Relaxed structures: FeN2

In FeN2, one Fe atom in 8 was replaced by Ni or Zn. All runs used one cell of 24 atoms, in which the atoms and the lattice relaxed.

FeN2 (Pnnm), relaxed in vdW-DF2 (VASP):
{"group": "Pnnm", "cell": {"a": 3.926, "b": 4.738, "c": 2.694}, "sites": [["Fe", "2a", 0, 0, 0], ["N", "4g", 0.1265, 0.4094, 0]]}

FeN2 (Pnnm), relaxed in HSEsol (our DFT code):
{"group": "Pnnm", "cell": {"a": 3.745, "b": 4.59, "c": 2.526}, "sites": [["Fe", "2a", 0, 0, 0], ["N", "4g", 0.1326, 0.4082, 0]]}

Ni substituting for Fe in FeN2 (Pnnm), 1 in 8, relaxed in r2SCAN (our DFT code):
{"group": "C2/m", "cell": {"a": 7.631, "b": 10.347, "c": 5.966, "beta": 129.54}, "sites": [["Fe", "2b", 0, 0.5, 0], ["Fe", "4g", 0, 0.2484, 0], ["Fe", "4h", 0, 0.1234, 0.5], ["Fe", "4h", 0, 0.3754, 0.5], ["N", "4i", 0.1381, 0.5, 0.4099], ["N", "4i", 0.1394, 0, 0.4125], ["N", "8j", 0.1383, 0.2499, 0.4064], ["N", "8j", 0.2328, 0.3775, 0.0939], ["N", "8j", 0.2341, 0.1298, 0.0951], ["Ni", "2a", 0, 0, 0]]}

Ni substituting for Fe in FeN2 (Pnnm), 1 in 8, relaxed in PBEsol (our DFT code):
{"group": "C2/m", "cell": {"a": 7.646, "b": 10.185, "c": 5.949, "beta": 129.92}, "sites": [["Fe", "2b", 0, 0.5, 0], ["Fe", "4g", 0, 0.2506, 0], ["Fe", "4h", 0, 0.1226, 0.5], ["Fe", "4h", 0, 0.3757, 0.5], ["N", "4i", 0.1359, 0.5, 0.4058], ["N", "4i", 0.1394, 0, 0.4131], ["N", "8j", 0.1371, 0.2504, 0.4038], ["N", "8j", 0.2338, 0.3771, 0.0954], ["N", "8j", 0.2343, 0.1292, 0.0971], ["Ni", "2a", 0, 0, 0]]}

Ni substituting for Fe in FeN2 (Pnnm), 1 in 8, relaxed in vdW-DF2 (VASP):
{"group": "C2/m", "cell": {"a": 7.861, "b": 10.873, "c": 6.143, "beta": 129.51}, "sites": [["Fe", "2b", 0, 0.5, 0], ["Fe", "4g", 0, 0.247, 0], ["Fe", "4h", 0, 0.1227, 0.5], ["Fe", "4h", 0, 0.3758, 0.5], ["N", "4i", 0.1414, 0.5, 0.4129], ["N", "4i", 0.1439, 0, 0.4186], ["N", "8j", 0.1421, 0.2499, 0.4095], ["N", "8j", 0.233, 0.3777, 0.0906], ["N", "8j", 0.235, 0.1304, 0.0919], ["Ni", "2a", 0, 0, 0]]}

Ni substituting for Fe in FeN2 (Pnnm), 1 in 8, relaxed in HSE06 (our DFT code):
{"group": "C2/m", "cell": {"a": 7.57, "b": 10.243, "c": 5.95, "beta": 129.07}, "sites": [["Fe", "2b", 0, 0.5, 0], ["Fe", "4g", 0, 0.2469, 0], ["Fe", "4h", 0, 0.1248, 0.5], ["Fe", "4h", 0, 0.3744, 0.5], ["N", "4i", 0.1386, 0, 0.4089], ["N", "4i", 0.1401, 0.5, 0.414], ["N", "8j", 0.1389, 0.2498, 0.4095], ["N", "8j", 0.2315, 0.3778, 0.0921], ["N", "8j", 0.2331, 0.1316, 0.0927], ["Ni", "2a", 0, 0, 0]]}

Ni substituting for Fe in FeN2 (Pnnm), 1 in 8, relaxed in HSEsol (our DFT code):
{"group": "C2/m", "cell": {"a": 7.523, "b": 10.119, "c": 5.903, "beta": 129.17}, "sites": [["Fe", "2b", 0, 0.5, 0], ["Fe", "4g", 0, 0.2477, 0], ["Fe", "4h", 0, 0.1247, 0.5], ["Fe", "4h", 0, 0.3748, 0.5], ["N", "4i", 0.1376, 0, 0.4081], ["N", "4i", 0.1392, 0.5, 0.4128], ["N", "8j", 0.1381, 0.2497, 0.4085], ["N", "8j", 0.2316, 0.3777, 0.0929], ["N", "8j", 0.2331, 0.131, 0.0938], ["Ni", "2a", 0, 0, 0]]}

Zn substituting for Fe in FeN2 (Pnnm), 1 in 8, relaxed in r2SCAN (our DFT code):
{"group": "C2/m", "cell": {"a": 7.622, "b": 10.556, "c": 5.972, "beta": 129.16}, "sites": [["Fe", "2b", 0, 0.5, 0], ["Fe", "4g", 0, 0.2506, 0], ["Fe", "4h", 0, 0.123, 0.5], ["Fe", "4h", 0, 0.375, 0.5], ["N", "4i", 0.1342, 0.5, 0.4028], ["N", "4i", 0.1462, 0, 0.4285], ["N", "8j", 0.139, 0.2501, 0.4069], ["N", "8j", 0.2357, 0.3794, 0.095], ["N", "8j", 0.2368, 0.1368, 0.0959], ["Zn", "2a", 0, 0, 0]]}

Zn substituting for Fe in FeN2 (Pnnm), 1 in 8, relaxed in PBEsol (our DFT code):
{"group": "C2/m", "cell": {"a": 7.64, "b": 10.388, "c": 5.955, "beta": 129.58}, "sites": [["Fe", "2b", 0, 0.5, 0], ["Fe", "4g", 0, 0.2541, 0], ["Fe", "4h", 0, 0.1224, 0.5], ["Fe", "4h", 0, 0.3757, 0.5], ["N", "4i", 0.1326, 0.5, 0.4], ["N", "4i", 0.1458, 0, 0.4289], ["N", "8j", 0.1377, 0.2506, 0.4042], ["N", "8j", 0.2359, 0.3782, 0.096], ["N", "8j", 0.2372, 0.1363, 0.0983], ["Zn", "2a", 0, 0, 0]]}

Zn substituting for Fe in FeN2 (Pnnm), 1 in 8, relaxed in vdW-DF2 (VASP):
{"group": "C2/m", "cell": {"a": 7.86, "b": 11.097, "c": 6.15, "beta": 129.2}, "sites": [["Fe", "2b", 0, 0.5, 0], ["Fe", "4g", 0, 0.2483, 0], ["Fe", "4h", 0, 0.1228, 0.5], ["Fe", "4h", 0, 0.3744, 0.5], ["N", "4i", 0.1381, 0.5, 0.4058], ["N", "4i", 0.1486, 0, 0.4304], ["N", "8j", 0.1427, 0.2499, 0.4099], ["N", "8j", 0.2353, 0.3793, 0.0924], ["N", "8j", 0.2386, 0.1371, 0.0931], ["Zn", "2a", 0, 0, 0]]}

Zn substituting for Fe in FeN2 (Pnnm), 1 in 8, relaxed in HSE06 (our DFT code):
{"group": "C2/m", "cell": {"a": 7.578, "b": 10.443, "c": 5.967, "beta": 128.58}, "sites": [["Fe", "2b", 0, 0.5, 0], ["Fe", "4g", 0, 0.2477, 0], ["Fe", "4h", 0, 0.1237, 0.5], ["Fe", "4h", 0, 0.374, 0.5], ["N", "4i", 0.1358, 0.5, 0.4066], ["N", "4i", 0.1471, 0, 0.4287], ["N", "8j", 0.1401, 0.2496, 0.4112], ["N", "8j", 0.2359, 0.3807, 0.0933], ["N", "8j", 0.2365, 0.1385, 0.0938], ["Zn", "2a", 0, 0, 0]]}

Zn substituting for Fe in FeN2 (Pnnm), 1 in 8, relaxed in HSEsol (our DFT code):
{"group": "C2/m", "cell": {"a": 7.528, "b": 10.311, "c": 5.923, "beta": 128.72}, "sites": [["Fe", "2b", 0, 0.5, 0], ["Fe", "4g", 0, 0.2486, 0], ["Fe", "4h", 0, 0.1237, 0.5], ["Fe", "4h", 0, 0.3743, 0.5], ["N", "4i", 0.1349, 0.5, 0.4055], ["N", "4i", 0.1464, 0, 0.4284], ["N", "8j", 0.1391, 0.2497, 0.41], ["N", "8j", 0.2355, 0.3802, 0.0938], ["N", "8j", 0.2364, 0.1381, 0.0948], ["Zn", "2a", 0, 0, 0]]}
